Relaxed structures: Ba4SrO5

In Ba4SrO5, every Sr atom was replaced by Ca, Cd or Pb. Each began in the structure of Ba4SrO5, and the atoms and the lattice relaxed within its symmetry.

Ba4CdO5 (I4/mmm), held on the lattice of Ba4SrO5, relaxed in PBE (VASP):
{"group": "I4/mmm", "cell": {"a": 3.922, "c": 27.726}, "sites": [["Ba", "4e", 0, 0, 0.0884], ["Ba", "4e", 0, 0, 0.3009], ["Cd", "2b", 0, 0, 0.5], ["O", "2a", 0, 0, 0], ["O", "4e", 0, 0, 0.2037], ["O", "4e", 0, 0, 0.4165]]}
